Relaxed structures: HfSSe

One point defect at a time was put into strained HfSSe: S vacancy; Se vacancy; Hf vacancy. The perfect cell has 27 atoms. Its lattice was held, and the atoms relaxed.

HfSSe (P3m1), under +1.5% of biaxial strain in the (0001) plane, relaxed in PBE+D3(BJ):
{"group": "P3m1", "cell": {"a": 3.715, "c": 5.899}, "sites": [["Hf", "1c", "2/3", "1/3", 0.0132], ["S", "1b", "1/3", "2/3", 0.2469], ["Se", "1a", 0, 0, 0.7399]]}

A neutral S vacancy in HfSSe (P3m1), under +1.5% of biaxial strain in the (0001) plane, 27-atom cell, relaxed in PBE+D3(BJ):
{"group": "R3m", "cell": {"a": 11.145, "c": 17.697}, "sites": [["Hf", "9b", 0.2072, 0.4145, 0.895], ["Hf", "9b", 0.2209, 0.1104, 0.5503], ["Hf", "9b", 0.222, 0.444, 0.5464], ["S", "3a", 0, 0, 0.4714], ["S", "3a", 0, 0, 0.8025], ["S", "18c", 0.0059, 0.336, 0.8057], ["Se", "9b", 0.1039, 0.2079, 0.9807], ["Se", "9b", 0.108, 0.2161, 0.3044], ["Se", "9b", 0.1102, 0.5551, 0.3073]]}

A neutral Se vacancy in HfSSe (P3m1), under +1.5% of biaxial strain in the (0001) plane, 27-atom cell, relaxed in PBE+D3(BJ):
{"group": "R3m", "cell": {"a": 11.145, "c": 17.697}, "sites": [["Hf", "9b", 0.083, 0.5415, 0.3193], ["Hf", "9b", 0.1102, 0.2203, 0.3294], ["Hf", "9b", 0.1108, 0.2215, 0.0015], ["S", "9b", 0.2084, 0.1042, 0.9128], ["S", "9b", 0.2141, 0.107, 0.5892], ["S", "9b", 0.2215, 0.443, 0.9186], ["Se", "3a", 0, 0, 0.0917], ["Se", "3a", 0, 0, 0.4214], ["Se", "18c", 0.0024, 0.3283, 0.7535]]}

A neutral Hf vacancy in HfSSe (P3m1), under +1.5% of biaxial strain in the (0001) plane, 27-atom cell, relaxed in PBE+D3(BJ):
26
Lattice="-5.5724 -3.2172 5.899 0 -6.4344 -5.899 5.5724 -3.2172 5.899" pbc="T T T"
Se 0.056 -6.397 -1.522
Hf 1.84 -7.515 0.072
Hf -0.02 -4.294 0.072
Hf -1.815 -7.478 0.217
S 3.677 -8.782 1.116
S -0.199 -2.07 1.116
S -3.666 -8.547 1.484
S 1.774 -5.406 1.472
S 0.023 -8.554 1.562
S -1.828 -5.348 1.562
Se 3.372 -7.159 4.207
Se 1.054 -3.146 4.207
Se 2.213 -9.384 4.257
Se -1.452 -3.036 4.257
Se -1.84 -9.648 4.376
Se -3.707 -6.415 4.376
Se -0.066 -6.468 4.526
Hf -0.126 -10.799 6.038
Hf -1.895 -7.524 6.039
Hf -3.847 -4.355 6.038
Hf 1.767 -7.442 6.258
Hf 0.007 -4.394 6.258
S 2.025 -5.261 7.195
S -0.083 -8.672 7.448
S -1.983 -5.381 7.448
Se 0.817 -5.958 10.086
